Relaxed structures: Mo3Pt5

The crystal structure of Mo3Pt5 was changed from P4/mmm to Cmmm or Pbam. The composition was held, and the atoms and the lattice relaxed within each structure's symmetry.

Mo3Pt5 (P4/mmm), relaxed in BEEF-vdW (VASP):
{"group": "P4/mmm", "cell": {"a": 2.777, "c": 16.251}, "sites": [["Mo", "1a", 0, 0, 0], ["Mo", "2h", 0.5, 0.5, 0.3728], ["Pt", "1b", 0, 0, 0.5], ["Pt", "2g", 0, 0, 0.2551], ["Pt", "2h", 0.5, 0.5, 0.1192]]}

Mo3Pt5 (P4/mmm), relaxed in r2SCAN+D3(BJ) (our DFT code):
{"group": "P4/mmm", "cell": {"a": 2.733, "c": 16.062}, "sites": [["Mo", "1a", 0, 0, 0], ["Mo", "2h", 0.5, 0.5, 0.3724], ["Pt", "1b", 0, 0, 0.5], ["Pt", "2g", 0, 0, 0.2542], ["Pt", "2h", 0.5, 0.5, 0.1197]]}

Mo3Pt5 (Cmmm), relaxed in PBEsol (our DFT code):
{"group": "Cmmm", "cell": {"a": 7.738, "b": 8.055, "c": 3.842}, "sites": [["Mo", "2a", 0, 0, 0], ["Mo", "4h", 0.2426, 0, 0.5], ["Pt", "2b", 0, 0.5, 0], ["Pt", "4e", 0.25, 0.25, 0], ["Pt", "4j", 0, 0.245, 0.5]]}

Mo3Pt5 (Cmmm), relaxed in BEEF-vdW (VASP):
{"group": "Cmmm", "cell": {"a": 7.875, "b": 8.185, "c": 3.895}, "sites": [["Mo", "2a", 0, 0, 0], ["Mo", "4h", 0.2416, 0, 0.5], ["Pt", "2b", 0, 0.5, 0], ["Pt", "4e", 0.25, 0.25, 0], ["Pt", "4j", 0, 0.2439, 0.5]]}

Mo3Pt5 (Cmmm), relaxed in r2SCAN+D3(BJ) (our DFT code):
{"group": "Cmmm", "cell": {"a": 7.742, "b": 8.09, "c": 3.837}, "sites": [["Mo", "2a", 0, 0, 0], ["Mo", "4h", 0.2425, 0, 0.5], ["Pt", "2b", 0, 0.5, 0], ["Pt", "4e", 0.25, 0.25, 0], ["Pt", "4j", 0, 0.245, 0.5]]}

Mo3Pt5 (Cmmm), relaxed in HSE06 (our DFT code):
{"group": "Cmmm", "cell": {"a": 7.744, "b": 8.13, "c": 3.817}, "sites": [["Mo", "2a", 0, 0, 0], ["Mo", "4h", 0.241, 0, 0.5], ["Pt", "2b", 0, 0.5, 0], ["Pt", "4e", 0.25, 0.25, 0], ["Pt", "4j", 0, 0.2441, 0.5]]}

Mo3Pt5 (Pbam), relaxed in PBEsol (our DFT code):
{"group": "Pbam", "cell": {"a": 5.562, "b": 11.182, "c": 3.852}, "sites": [["Mo", "2a", 0, 0, 0], ["Mo", "4h", 0.2339, 0.1219, 0.5], ["Pt", "2c", 0, 0.5, 0], ["Pt", "4g", 0.0159, 0.7535, 0], ["Pt", "4h", 0.2454, 0.378, 0.5]]}

Mo3Pt5 (Pbam), relaxed in BEEF-vdW (VASP):
{"group": "Pbam", "cell": {"a": 5.653, "b": 11.365, "c": 3.908}, "sites": [["Mo", "2a", 0, 0, 0], ["Mo", "4h", 0.2333, 0.1214, 0.5], ["Pt", "2c", 0, 0.5, 0], ["Pt", "4g", 0.0144, 0.7536, 0], ["Pt", "4h", 0.2466, 0.3784, 0.5]]}

Mo3Pt5 (Pbam), relaxed in r2SCAN+D3(BJ) (our DFT code):
{"group": "Pbam", "cell": {"a": 5.573, "b": 11.216, "c": 3.845}, "sites": [["Mo", "2a", 0, 0, 0], ["Mo", "4h", 0.2329, 0.1218, 0.5], ["Pt", "2c", 0, 0.5, 0], ["Pt", "4g", 0.0168, 0.7537, 0], ["Pt", "4h", 0.2437, 0.3779, 0.5]]}

Mo3Pt5 (Pbam), relaxed in HSE06 (our DFT code):
{"group": "Pbam", "cell": {"a": 5.583, "b": 11.247, "c": 3.829}, "sites": [["Mo", "2a", 0, 0, 0], ["Mo", "4h", 0.23, 0.1212, 0.5], ["Pt", "2c", 0, 0.5, 0], ["Pt", "4g", 0.0182, 0.7539, 0], ["Pt", "4h", 0.2426, 0.3783, 0.5]]}
